Relaxed structures: Sr3GaSb3

In Sr3GaSb3, one Ga atom in 8 (site 1 of 2) was replaced by Si, Zn or Cd. All runs used one cell of 56 atoms, in which the atoms and the lattice relaxed.

Sr3GaSb3 (P21/c), relaxed in r2SCAN:
{"group": "P2_1/c", "cell": {"a": 11.803, "b": 14.585, "c": 13.554, "beta": 124.97}, "sites": [["Ga", "4e", 0.1291, 0.7452, 0.8218], ["Ga", "4e", 0.3718, 0.5909, 0.6886], ["Sb", "4e", 0.1091, 0.2416, 0.3988], ["Sb", "4e", 0.1148, 0.5909, 0.9261], ["Sb", "4e", 0.1552, 0.5995, 0.4496], ["Sb", "4e", 0.3516, 0.0671, 0.2744], ["Sb", "4e", 0.3656, 0.7374, 0.8198], ["Sb", "4e", 0.3916, 0.0933, 0.7957], ["Sr", "4e", 0.0793, 0.5671, 0.6651], ["Sr", "4e", 0.1366, 0.2496, 0.1586], ["Sr", "4e", 0.1391, 0.5712, 0.1816], ["Sr", "4e", 0.3508, 0.0756, 0.5236], ["Sr", "4e", 0.3812, 0.0953, 0.0381], ["Sr", "4e", 0.403, 0.7173, 0.0909]]}

Sr3GaSb3 (P21/c), relaxed in PBEsol:
{"group": "P2_1/c", "cell": {"a": 11.653, "b": 14.41, "c": 13.392, "beta": 125.0}, "sites": [["Ga", "4e", 0.1292, 0.7452, 0.8214], ["Ga", "4e", 0.3716, 0.5911, 0.6887], ["Sb", "4e", 0.1114, 0.2408, 0.4008], ["Sb", "4e", 0.1147, 0.5896, 0.9261], ["Sb", "4e", 0.1542, 0.5987, 0.4488], ["Sb", "4e", 0.3503, 0.0682, 0.2745], ["Sb", "4e", 0.3669, 0.7383, 0.8206], ["Sb", "4e", 0.3899, 0.0931, 0.7955], ["Sr", "4e", 0.0788, 0.5681, 0.664], ["Sr", "4e", 0.1358, 0.2498, 0.1588], ["Sr", "4e", 0.1388, 0.5716, 0.1817], ["Sr", "4e", 0.3527, 0.0754, 0.5249], ["Sr", "4e", 0.3808, 0.0947, 0.0385], ["Sr", "4e", 0.4026, 0.7177, 0.0906]]}

Sr3GaSb3 (P21/c), relaxed in r2SCAN+D3(BJ)-ATM:
{"group": "P2_1/c", "cell": {"a": 11.739, "b": 14.508, "c": 13.484, "beta": 124.99}, "sites": [["Ga", "4e", 0.1289, 0.7452, 0.8215], ["Ga", "4e", 0.3718, 0.591, 0.6885], ["Sb", "4e", 0.11, 0.2415, 0.3996], ["Sb", "4e", 0.1148, 0.5905, 0.9261], ["Sb", "4e", 0.1547, 0.5993, 0.4493], ["Sb", "4e", 0.3513, 0.0672, 0.2747], ["Sb", "4e", 0.366, 0.7378, 0.8198], ["Sb", "4e", 0.3912, 0.093, 0.7959], ["Sr", "4e", 0.0788, 0.5673, 0.6643], ["Sr", "4e", 0.1367, 0.2496, 0.1589], ["Sr", "4e", 0.139, 0.5711, 0.1816], ["Sr", "4e", 0.3514, 0.0756, 0.524], ["Sr", "4e", 0.381, 0.0953, 0.0382], ["Sr", "4e", 0.4031, 0.7173, 0.0907]]}

Si substituting for Ga (site 1 of 2) in Sr3GaSb3 (P21/c), 1 in 8, relaxed in r2SCAN:
56
Lattice="-11.8119 -0.0062 0.0186 -4.0215 0.0031 -11.0873 -0.0076 -14.5681 0.0069" pbc="T T T"
Sr -11.866 -8.373 -10.818
Sr -11.624 -13.207 -10.634
Sb -6.251 -13.127 -10.51
Sb -5.948 -8.606 -10.269
Sr -11.789 -4.111 -10.063
Sb -6.119 -3.76 -9.964
Sr -3.652 -10.928 -9.337
Sr -4.368 -0.988 -9.238
Ga -6.929 -10.857 -9.101
Sb -9.753 -10.749 -9.082
Sr -3.801 -6.232 -9.07
Ga -12.912 -1.323 -8.977
Sb -10.236 -1.339 -8.801
Sb -9.932 -6.314 -8.576
Sb -13.835 -13.588 -8.019
Sb -13.52 -8.637 -7.803
Ga -10.846 -8.615 -7.631
Sr -8.143 -13.519 -7.544
Ga -5.021 -3.571 -7.512
Sb -14.003 -3.456 -7.517
Sr -7.566 -8.267 -7.376
Sr -8.305 -3.644 -7.281
Sb -5.817 -11.042 -6.653
Sr -11.988 -11.386 -6.544
Sb -6 -1.315 -6.342
Sb -5.704 -5.839 -6.096
Sr -12.128 -5.886 -5.954
Sr -11.897 -1.098 -5.792
Sr -3.956 -13.476 -5.268
Sr -3.703 -8.659 -5.124
Sb -10.127 -8.757 -4.953
Sb -9.867 -13.202 -4.681
Sr -3.877 -3.176 -4.535
Sb -10.015 -3.512 -4.409
Sr -7.487 -10.913 -3.782
Sr -8.254 -6.294 -3.691
Si -10.816 -10.999 -3.557
Sb -1.798 -11.127 -3.53
Sr -7.682 -1.06 -3.5
Ga -4.989 -5.965 -3.445
Sb -2.317 -5.937 -3.286
Sb -2.021 -0.982 -3.056
Sb -5.894 -8.266 -2.479
Sb -5.623 -13.227 -2.241
Ga -2.956 -13.27 -2.068
Sr -12.056 -8.31 -2.003
Sb -6.089 -3.835 -1.983
Ga -8.915 -3.713 -1.955
Sr -11.508 -13.613 -1.79
Sr -12.198 -3.647 -1.735
Sb -9.748 -10.802 -1.168
Sr -4.046 -10.464 -0.992
Sb -9.888 -5.972 -0.798
Sb -9.601 -1.443 -0.54
Sr -4.206 -1.411 -0.402
Sr -3.964 -6.185 -0.257

Si substituting for Ga (site 1 of 2) in Sr3GaSb3 (P21/c), 1 in 8, relaxed in PBEsol:
56
Lattice="-11.6511 -0.0021 0.0232 -3.9621 0.0008 -10.9476 -0.0026 -14.3962 0.002" pbc="T T T"
Sr -11.686 -8.273 -10.666
Sr -11.463 -13.058 -10.502
Sb -6.147 -12.982 -10.373
Sb -5.857 -8.486 -10.142
Sr -11.622 -4.057 -9.933
Sb -6.048 -3.726 -9.857
Sr -3.603 -10.797 -9.226
Sr -4.303 -0.993 -9.133
Ga -6.83 -10.728 -8.984
Sb -9.625 -10.635 -8.98
Sr -3.75 -6.151 -8.953
Ga -12.733 -1.31 -8.86
Sb -10.07 -1.315 -8.685
Sb -9.772 -6.225 -8.462
Sb -13.657 -13.411 -7.922
Sb -13.353 -8.529 -7.709
Sr -8.02 -13.352 -7.453
Ga -10.694 -8.516 -7.533
Ga -4.945 -3.529 -7.42
Sb -13.797 -3.427 -7.406
Sr -7.46 -8.186 -7.272
Sr -8.18 -3.595 -7.186
Sb -5.715 -10.922 -6.551
Sr -11.817 -11.25 -6.469
Sb -5.918 -1.281 -6.26
Sb -5.633 -5.78 -6.027
Sr -11.955 -5.824 -5.88
Sr -11.742 -1.082 -5.732
Sr -3.881 -13.323 -5.195
Sr -3.655 -8.546 -5.058
Sb -9.993 -8.653 -4.873
Sb -9.728 -13.067 -4.625
Sr -3.823 -3.141 -4.48
Sb -9.893 -3.462 -4.37
Sr -7.395 -10.789 -3.738
Sr -8.144 -6.211 -3.655
Sb -1.767 -10.975 -3.504
Si -10.673 -10.874 -3.506
Sr -7.582 -1.05 -3.454
Ga -4.924 -5.889 -3.4
Sb -2.264 -5.865 -3.241
Sb -1.971 -0.984 -3.02
Sb -5.827 -8.184 -2.449
Sb -5.55 -13.066 -2.224
Ga -2.896 -13.107 -2.048
Sr -11.884 -8.206 -1.973
Sb -5.993 -3.775 -1.944
Ga -8.785 -3.671 -1.932
Sr -11.338 -13.44 -1.753
Sr -12.018 -3.603 -1.706
Sb -9.598 -10.66 -1.135
Sr -3.983 -10.342 -0.978
Sb -9.753 -5.917 -0.781
Sb -9.47 -1.415 -0.541
Sr -4.138 -1.381 -0.402
Sr -3.922 -6.115 -0.267

Zn substituting for Ga (site 1 of 2) in Sr3GaSb3 (P21/c), 1 in 8, relaxed in r2SCAN:
56
Lattice="-11.7852 -0.0025 -0.0018 -4.0315 0.0022 -11.1073 -0.0031 -14.5726 0.0041" pbc="T T T"
Sr -11.87 -8.402 -10.826
Sr -11.649 -13.159 -10.677
Sb -6.252 -13.117 -10.544
Sb -5.955 -8.613 -10.293
Sr -11.781 -4.116 -10.111
Sb -6.108 -3.763 -9.983
Sr -3.635 -10.933 -9.348
Sr -4.37 -0.97 -9.281
Ga -6.935 -10.858 -9.125
Sb -9.738 -10.743 -9.097
Sr -3.803 -6.254 -9.085
Ga -12.898 -1.318 -9.015
Sb -10.23 -1.361 -8.85
Sb -9.926 -6.306 -8.631
Sb -13.798 -13.593 -8.03
Sb -13.496 -8.639 -7.8
Sr -8.147 -13.538 -7.566
Ga -10.821 -8.602 -7.631
Sb -13.977 -3.463 -7.559
Ga -4.997 -3.567 -7.536
Sr -7.58 -8.264 -7.38
Sr -8.287 -3.653 -7.319
Sb -5.833 -11.047 -6.675
Sr -11.929 -11.394 -6.5
Sb -5.977 -1.324 -6.377
Sb -5.688 -5.834 -6.118
Sr -12.085 -5.916 -5.973
Sr -11.842 -1.088 -5.819
Sr -3.957 -13.456 -5.265
Sr -3.711 -8.695 -5.103
Sb -10.116 -8.737 -5
Sb -9.814 -13.262 -4.74
Sr -3.859 -3.17 -4.548
Sb -9.991 -3.53 -4.433
Sr -7.585 -10.925 -3.791
Sr -8.263 -6.314 -3.729
Zn -10.799 -10.998 -3.569
Sb -1.845 -11.126 -3.537
Ga -4.992 -5.966 -3.462
Sr -7.702 -1.031 -3.549
Sb -2.319 -5.942 -3.28
Sb -2.014 -0.974 -3.043
Sb -5.91 -8.264 -2.502
Sb -5.611 -13.227 -2.257
Ga -2.932 -13.234 -2.098
Sr -11.991 -8.386 -2.044
Sb -6.078 -3.825 -2.012
Ga -8.887 -3.716 -1.984
Sr -11.444 -13.537 -1.871
Sr -12.167 -3.639 -1.761
Sb -9.69 -10.813 -1.099
Sr -4.057 -10.462 -1.014
Sb -9.868 -5.97 -0.824
Sb -9.583 -1.445 -0.566
Sr -4.205 -1.373 -0.435
Sr -3.956 -6.187 -0.275

Zn substituting for Ga (site 1 of 2) in Sr3GaSb3 (P21/c), 1 in 8, relaxed in PBEsol:
56
Lattice="-11.6284 -0.0019 0.0035 -3.9729 0.002 -10.9683 -0.0024 -14.3958 0.0035" pbc="T T T"
Sr -11.698 -8.296 -10.672
Sr -11.495 -13.011 -10.536
Sb -6.159 -12.967 -10.405
Sb -5.868 -8.491 -10.166
Sr -11.621 -4.06 -9.983
Sb -6.036 -3.726 -9.877
Sr -3.592 -10.797 -9.234
Sr -4.307 -0.971 -9.173
Ga -6.842 -10.725 -9.007
Sb -9.616 -10.625 -8.992
Sr -3.753 -6.172 -8.969
Ga -12.726 -1.304 -8.896
Sb -10.07 -1.341 -8.735
Sb -9.772 -6.214 -8.52
Sb -13.627 -13.411 -7.922
Sb -13.333 -8.531 -7.7
Sr -8.031 -13.366 -7.472
Ga -10.671 -8.501 -7.533
Ga -4.923 -3.523 -7.444
Sb -13.775 -3.433 -7.449
Sr -7.475 -8.178 -7.276
Sr -8.164 -3.604 -7.225
Sb -5.735 -10.922 -6.571
Sr -11.765 -11.249 -6.417
Sb -5.899 -1.289 -6.293
Sb -5.615 -5.773 -6.049
Sr -11.915 -5.853 -5.898
Sr -11.693 -1.07 -5.756
Sr -3.89 -13.296 -5.185
Sr -3.665 -8.58 -5.033
Sb -9.974 -8.629 -4.92
Sb -9.68 -13.111 -4.676
Sr -3.808 -3.136 -4.492
Sb -9.871 -3.478 -4.394
Sr -7.488 -10.796 -3.742
Sr -8.152 -6.224 -3.689
Sb -1.818 -10.977 -3.503
Zn -10.66 -10.864 -3.518
Sr -7.603 -1.025 -3.499
Ga -4.927 -5.892 -3.415
Sb -2.266 -5.874 -3.235
Sb -1.967 -0.978 -3.006
Sb -5.85 -8.18 -2.466
Sb -5.553 -13.069 -2.23
Ga -2.887 -13.071 -2.073
Sr -11.826 -8.286 -2.014
Sb -5.986 -3.766 -1.976
Ga -8.765 -3.671 -1.959
Sr -11.291 -13.363 -1.832
Sr -11.995 -3.599 -1.734
Sb -9.548 -10.672 -1.071
Sr -3.999 -10.339 -0.999
Sb -9.74 -5.916 -0.808
Sb -9.462 -1.417 -0.564
Sr -4.139 -1.35 -0.432
Sr -3.915 -6.115 -0.283

Cd substituting for Ga (site 1 of 2) in Sr3GaSb3 (P21/c), 1 in 8, relaxed in r2SCAN:
56
Lattice="-11.8027 -0.0018 -0.0064 -4.0418 0.0069 -11.1377 -0.0022 -14.6052 0.0099" pbc="T T T"
Sr -11.885 -8.399 -10.849
Sr -11.659 -13.203 -10.685
Sb -6.264 -13.14 -10.576
Sb -5.97 -8.634 -10.318
Sr -11.8 -4.118 -10.146
Sb -6.116 -3.771 -10.006
Sr -3.645 -10.957 -9.345
Sr -4.385 -0.972 -9.304
Ga -6.951 -10.879 -9.147
Sb -9.754 -10.759 -9.121
Sr -3.807 -6.266 -9.107
Ga -12.922 -1.327 -9.036
Sb -10.25 -1.37 -8.878
Sb -9.942 -6.308 -8.679
Sb -13.828 -13.638 -8.04
Sb -13.513 -8.65 -7.813
Ga -10.837 -8.601 -7.671
Sr -8.149 -13.577 -7.599
Ga -5.002 -3.575 -7.558
Sb -14 -3.472 -7.587
Sr -7.587 -8.264 -7.412
Sr -8.303 -3.661 -7.342
Sb -5.849 -11.064 -6.695
Sr -11.952 -11.428 -6.562
Sb -5.989 -1.335 -6.4
Sb -5.692 -5.838 -6.134
Sr -12.099 -5.913 -6
Sr -11.866 -1.103 -5.839
Sr -3.983 -13.491 -5.276
Sb -10.098 -8.652 -5.065
Sr -3.734 -8.697 -5.125
Sb -9.802 -13.356 -4.784
Sr -3.865 -3.173 -4.563
Sb -10.005 -3.536 -4.441
Sr -7.571 -10.961 -3.792
Sr -8.253 -6.299 -3.732
Sb -1.961 -11.15 -3.564
Cd -10.852 -10.981 -3.574
Sr -7.705 -1.049 -3.562
Ga -4.994 -5.977 -3.47
Sb -2.322 -5.943 -3.294
Sb -2.019 -0.975 -3.048
Sb -5.919 -8.275 -2.506
Sb -5.628 -13.276 -2.247
Ga -2.95 -13.27 -2.097
Sr -12.025 -8.349 -2.025
Sb -6.086 -3.835 -2.022
Ga -8.905 -3.721 -1.988
Sr -11.445 -13.606 -1.857
Sr -12.188 -3.643 -1.767
Sb -9.654 -10.859 -1.004
Sr -4.085 -10.489 -1.005
Sb -9.881 -5.978 -0.827
Sb -9.592 -1.459 -0.562
Sr -4.212 -1.383 -0.438
Sr -3.956 -6.2 -0.279

Cd substituting for Ga (site 1 of 2) in Sr3GaSb3 (P21/c), 1 in 8, relaxed in PBEsol:
56
Lattice="-11.6478 -0.0019 -0.0019 -3.9846 0.0076 -10.9985 -0.0023 -14.4304 0.0108" pbc="T T T"
Sr -11.715 -8.293 -10.695
Sr -11.509 -13.058 -10.542
Sb -6.172 -12.991 -10.435
Sb -5.885 -8.512 -10.19
Sr -11.643 -4.063 -10.018
Sb -6.048 -3.736 -9.899
Sr -3.604 -10.822 -9.23
Sr -4.325 -0.974 -9.197
Ga -6.859 -10.747 -9.027
Sb -9.633 -10.642 -9.013
Sr -3.759 -6.185 -8.991
Ga -12.752 -1.313 -8.918
Sb -10.092 -1.35 -8.761
Sb -9.792 -6.218 -8.567
Sb -13.664 -13.459 -7.933
Sb -13.353 -8.543 -7.712
Ga -10.689 -8.504 -7.571
Sr -8.036 -13.405 -7.504
Ga -4.931 -3.531 -7.465
Sb -13.802 -3.443 -7.478
Sr -7.485 -8.178 -7.308
Sr -8.183 -3.614 -7.247
Sb -5.752 -10.939 -6.59
Sr -11.795 -11.285 -6.477
Sb -5.915 -1.301 -6.316
Sb -5.621 -5.777 -6.063
Sr -11.932 -5.85 -5.926
Sr -11.72 -1.086 -5.776
Sr -3.921 -13.334 -5.194
Sr -3.691 -8.58 -5.056
Sb -9.956 -8.543 -4.981
Sb -9.67 -13.206 -4.718
Sr -3.816 -3.139 -4.507
Sb -9.888 -3.483 -4.402
Sr -7.474 -10.831 -3.742
Sr -8.14 -6.207 -3.692
Sb -1.937 -11.001 -3.532
Cd -10.711 -10.852 -3.524
Sr -7.607 -1.043 -3.509
Ga -4.929 -5.903 -3.422
Sb -2.27 -5.874 -3.251
Sb -1.973 -0.979 -3.01
Sb -5.86 -8.191 -2.468
Sb -5.571 -13.12 -2.218
Ga -2.905 -13.108 -2.071
Sr -11.863 -8.254 -1.999
Sb -5.995 -3.776 -1.984
Ga -8.784 -3.676 -1.963
Sr -11.295 -13.434 -1.816
Sr -12.018 -3.604 -1.74
Sb -9.515 -10.721 -0.978
Sr -4.029 -10.369 -0.988
Sb -9.754 -5.925 -0.814
Sb -9.472 -1.432 -0.558
Sr -4.147 -1.359 -0.434
Sr -3.915 -6.129 -0.288

Cd substituting for Ga (site 1 of 2) in Sr3GaSb3 (P21/c), 1 in 8, relaxed in r2SCAN+D3(BJ)-ATM:
56
Lattice="-11.7371 -0.0018 -0.0045 -4.0176 0.0069 -11.0786 -0.0022 -14.5289 0.0099" pbc="T T T"
Sr -11.813 -8.353 -10.786
Sr -11.594 -13.136 -10.624
Sb -6.225 -13.073 -10.517
Sb -5.934 -8.584 -10.264
Sr -11.73 -4.096 -10.093
Sb -6.085 -3.753 -9.962
Sr -3.624 -10.9 -9.292
Sr -4.36 -0.969 -9.262
Ga -6.912 -10.821 -9.095
Sb -9.702 -10.709 -9.071
Sr -3.786 -6.235 -9.058
Ga -12.849 -1.321 -8.987
Sb -10.185 -1.359 -8.831
Sb -9.88 -6.273 -8.634
Sb -13.755 -13.564 -7.991
Sb -13.444 -8.601 -7.768
Sr -8.101 -13.506 -7.559
Ga -10.775 -8.559 -7.629
Ga -4.973 -3.556 -7.521
Sb -13.916 -3.46 -7.545
Sr -7.542 -8.223 -7.366
Sr -8.256 -3.642 -7.303
Sb -5.811 -11.007 -6.65
Sr -11.888 -11.368 -6.524
Sb -5.956 -1.324 -6.365
Sb -5.663 -5.81 -6.104
Sr -12.029 -5.882 -5.968
Sr -11.804 -1.098 -5.81
Sr -3.958 -13.421 -5.243
Sr -3.716 -8.649 -5.097
Sb -10.038 -8.606 -5.033
Sb -9.746 -13.291 -4.757
Sr -3.84 -3.156 -4.54
Sb -9.953 -3.515 -4.424
Sr -7.528 -10.903 -3.769
Sr -8.207 -6.263 -3.718
Cd -10.793 -10.925 -3.551
Sb -1.953 -11.084 -3.546
Ga -4.966 -5.945 -3.451
Sr -7.661 -1.044 -3.54
Sb -2.302 -5.916 -3.279
Sb -2.002 -0.972 -3.035
Sb -5.892 -8.234 -2.489
Sb -5.603 -13.21 -2.232
Ga -2.932 -13.199 -2.085
Sr -11.956 -8.305 -2.015
Sb -6.048 -3.809 -2.009
Ga -8.855 -3.701 -1.978
Sr -11.38 -13.533 -1.838
Sr -12.12 -3.624 -1.758
Sb -9.596 -10.801 -0.99
Sr -4.065 -10.434 -0.997
Sb -9.827 -5.951 -0.82
Sb -9.541 -1.448 -0.56
Sr -4.184 -1.376 -0.435
Sr -3.936 -6.168 -0.282
